Relaxed structures: TaW

In TaW, one Ta atom in 16 was replaced by Sc, Nb or Pb. All runs used one cell of 32 atoms, in which the atoms and the lattice relaxed.

TaW (P4/nmm), relaxed in HSE06:
{"group": "P4/nmm", "origin": 2, "cell": {"a": 3.2, "c": 6.572}, "sites": [["Ta", "2c", 0.25, 0.25, 0.8675], ["W", "2c", 0.25, 0.25, 0.3837]]}

Sc substituting for Ta in TaW (P4/nmm), 1 in 16, relaxed in r2SCAN:
{"group": "I4mm", "cell": {"a": 9.077, "c": 13.143}, "sites": [["Sc", "2a", 0, 0, 0.9419], ["Ta", "2a", 0, 0, 0.4407], ["Ta", "4b", 0, 0.5, 0.4405], ["Ta", "8c", 0.2492, 0.2492, 0.9411], ["Ta", "8d", 0, 0.2498, 0.3098], ["Ta", "8d", 0, 0.2513, 0.8071], ["W", "2a", 0, 0, 0.1826], ["W", "2a", 0, 0, 0.6834], ["W", "4b", 0, 0.5, 0.1834], ["W", "8c", 0.2499, 0.2499, 0.1838], ["W", "8d", 0, 0.2492, 0.5657], ["W", "8d", 0, 0.2529, 0.0684]]}

Sc substituting for Ta in TaW (P4/nmm), 1 in 16, relaxed in PBEsol:
{"group": "I4mm", "cell": {"a": 9.034, "c": 13.026}, "sites": [["Sc", "2a", 0, 0, 0.9414], ["Ta", "2a", 0, 0, 0.4403], ["Ta", "4b", 0, 0.5, 0.4402], ["Ta", "8c", 0.2491, 0.2491, 0.9407], ["Ta", "8d", 0, 0.2498, 0.3102], ["Ta", "8d", 0, 0.2513, 0.8075], ["W", "2a", 0, 0, 0.1832], ["W", "2a", 0, 0, 0.6838], ["W", "4b", 0, 0.5, 0.184], ["W", "8c", 0.2499, 0.2499, 0.1843], ["W", "8d", 0, 0.2492, 0.5652], ["W", "8d", 0, 0.2527, 0.0678]]}

Sc substituting for Ta in TaW (P4/nmm), 1 in 16, relaxed in HSE06:
{"group": "I4mm", "cell": {"a": 9.054, "c": 13.2}, "sites": [["Sc", "2a", 0, 0, 0.9428], ["Ta", "2a", 0, 0, 0.441], ["Ta", "4b", 0, 0.5, 0.4408], ["Ta", "8c", 0.2493, 0.2493, 0.9416], ["Ta", "8d", 0, 0.2498, 0.3093], ["Ta", "8d", 0, 0.2509, 0.8067], ["W", "2a", 0, 0, 0.1818], ["W", "2a", 0, 0, 0.6826], ["W", "4b", 0, 0.5, 0.1827], ["W", "8c", 0.25, 0.25, 0.1832], ["W", "8d", 0, 0.2491, 0.5663], ["W", "8d", 0, 0.253, 0.0692]]}

Nb substituting for Ta in TaW (P4/nmm), 1 in 16, relaxed in r2SCAN:
{"group": "I4mm", "cell": {"a": 9.079, "c": 13.064}, "sites": [["Nb", "2a", 0, 0, 0.9402], ["Ta", "2a", 0, 0, 0.4407], ["Ta", "4b", 0, 0.5, 0.4408], ["Ta", "8c", 0.2493, 0.2493, 0.4408], ["Ta", "8d", 0, 0.2497, 0.8095], ["Ta", "8d", 0, 0.2501, 0.3091], ["W", "2a", 0, 0, 0.1842], ["W", "2a", 0, 0, 0.6835], ["W", "4b", 0, 0.5, 0.1841], ["W", "8c", 0.25, 0.25, 0.684], ["W", "8d", 0, 0.2497, 0.0659], ["W", "8d", 0, 0.2502, 0.5661]]}

Nb substituting for Ta in TaW (P4/nmm), 1 in 16, relaxed in PBEsol:
{"group": "I4mm", "cell": {"a": 9.034, "c": 12.96}, "sites": [["Nb", "2a", 0, 0, 0.9399], ["Ta", "2a", 0, 0, 0.4403], ["Ta", "4b", 0, 0.5, 0.4404], ["Ta", "8c", 0.2494, 0.2494, 0.4404], ["Ta", "8d", 0, 0.2496, 0.8099], ["Ta", "8d", 0, 0.2502, 0.3095], ["W", "2a", 0, 0, 0.1846], ["W", "2a", 0, 0, 0.6841], ["W", "4b", 0, 0.5, 0.1845], ["W", "8c", 0.25, 0.25, 0.1844], ["W", "8d", 0, 0.2497, 0.0654], ["W", "8d", 0, 0.2501, 0.5657]]}

Nb substituting for Ta in TaW (P4/nmm), 1 in 16, relaxed in HSE06:
{"group": "I4mm", "cell": {"a": 9.053, "c": 13.124}, "sites": [["Nb", "2a", 0, 0, 0.9408], ["Ta", "2a", 0, 0, 0.4412], ["Ta", "4b", 0, 0.5, 0.4413], ["Ta", "8c", 0.2492, 0.2492, 0.4413], ["Ta", "8d", 0, 0.2495, 0.8092], ["Ta", "8d", 0, 0.2502, 0.3085], ["W", "2a", 0, 0, 0.1835], ["W", "2a", 0, 0, 0.6828], ["W", "4b", 0, 0.5, 0.1833], ["W", "8c", 0.25, 0.25, 0.6832], ["W", "8d", 0, 0.2496, 0.0665], ["W", "8d", 0, 0.2502, 0.5669]]}

Pb substituting for Ta in TaW (P4/nmm), 1 in 16, relaxed in r2SCAN:
{"group": "I4mm", "cell": {"a": 9.089, "c": 13.172}, "sites": [["Pb", "2a", 0, 0, 0.9418], ["Ta", "2a", 0, 0, 0.4405], ["Ta", "4b", 0, 0.5, 0.4402], ["Ta", "8c", 0.2498, 0.2498, 0.9411], ["Ta", "8d", 0, 0.2506, 0.3097], ["Ta", "8d", 0, 0.2516, 0.8063], ["W", "2a", 0, 0, 0.1842], ["W", "2a", 0, 0, 0.6805], ["W", "4b", 0, 0.5, 0.1838], ["W", "8c", 0.2494, 0.2494, 0.6842], ["W", "8d", 0, 0.2497, 0.5651], ["W", "8d", 0, 0.2545, 0.0698]]}

Pb substituting for Ta in TaW (P4/nmm), 1 in 16, relaxed in PBEsol:
{"group": "I4mm", "cell": {"a": 9.047, "c": 13.063}, "sites": [["Pb", "2a", 0, 0, 0.9415], ["Ta", "2a", 0, 0, 0.4401], ["Ta", "4b", 0, 0.5, 0.4399], ["Ta", "8c", 0.2495, 0.2495, 0.9407], ["Ta", "8d", 0, 0.2504, 0.3102], ["Ta", "8d", 0, 0.2521, 0.8065], ["W", "2a", 0, 0, 0.185], ["W", "2a", 0, 0, 0.6809], ["W", "4b", 0, 0.5, 0.1843], ["W", "8c", 0.2495, 0.2495, 0.6846], ["W", "8d", 0, 0.2496, 0.5645], ["W", "8d", 0, 0.2548, 0.0695]]}

Pb substituting for Ta in TaW (P4/nmm), 1 in 16, relaxed in HSE06:
{"group": "I4mm", "cell": {"a": 9.068, "c": 13.21}, "sites": [["Pb", "2a", 0, 0, 0.9429], ["Ta", "2a", 0, 0, 0.4408], ["Ta", "4b", 0, 0.5, 0.4406], ["Ta", "8c", 0.2498, 0.2498, 0.4415], ["Ta", "8d", 0, 0.2508, 0.8064], ["Ta", "8d", 0, 0.2508, 0.3091], ["W", "2a", 0, 0, 0.1831], ["W", "2a", 0, 0, 0.6798], ["W", "4b", 0, 0.5, 0.1835], ["W", "8c", 0.2494, 0.2494, 0.6837], ["W", "8d", 0, 0.2498, 0.5656], ["W", "8d", 0, 0.2543, 0.07]]}
